Trigonal MgZnNBr from first principles

This crystal was derived from MgZnNCl (R3m; itself made from MgO by substitution) by replacing Cl by Br.

The geometry is from PBE+D3(BJ) (Quantum ESPRESSO, 45 Ry cutoff) under symmetry constraints. Single-point runs followed with the hybrid PBE0@PBE (GPAW). Values from the machine-learned potential SevenNet-0+D3(BJ) follow a separate relaxation.

Computing times, on virtual CPUs of a shared Intel Xeon (Granite Rapids) server
Method | k-points | One run
PBE+D3(BJ) (Quantum ESPRESSO) | 11×11×11 | 3.4 min on 1 CPU
r2SCAN+D3(BJ) (our DFT code) | 11×11×11 | not given
PBE0@PBE (GPAW) | 6×6×6 | not given
SevenNet-0+D3(BJ) | n/a | under 1 s on 1 CPU
One run is the wall time to compute the 4-atom cell from scratch, at fixed geometry with those k-points, plus any analysis of its bands, orbitals and charges, which differs between methods.

A machine-learned potential finds that this structure, once disturbed, distorts and gains at least 28 meV per atom. The formation energy's elemental references include the Br2 molecule. In PBE+D3(BJ), the valence edge lies off the points of symmetry and was only roughly located, which at times puts the hole mass 10% or more off.

The crystal is trigonal (R3m). Its primitive cell in fractional coordinates:
a, b, c = 3.351, 3.351, 6.394 Å; α, β, γ = 105.19°, 90°, 120°
N 0.7529 0.5058 0.2587
Mg 0.0266 0.0532 0.0799
Br 0.2558 0.5116 0.7674
Zn 0.4647 0.9294 0.394

At 0 K, PBE+D3(BJ) in our DFT code finds no imaginary vibration at the zone centre, though SevenNet-0+D3(BJ) finds it unstable against strain.

Property | Method and value
Band gap (eV) | PBE+D3(BJ) gives 1.20, PBE0@PBE gives 3.02
Formation energy (eV/atom) | PBE+D3(BJ) gives −0.687, SevenNet-0+D3(BJ) gives −0.730
Volume per atom (Å³) | PBE+D3(BJ) gives 14.82, SevenNet-0+D3(BJ) gives 14.80
Harmonic-mean electron mass (m_e) | PBE+D3(BJ) gives 0.156
Harmonic-mean hole mass (m_e) | PBE+D3(BJ) gives 0.67
Highest TO phonon at Γ (cm⁻¹) | SevenNet-0+D3(BJ) gives 428

In PBE+D3(BJ) the gap is indirect; the valence edge is mainly N p; the conduction edge is mainly N s, Zn s and Mg s.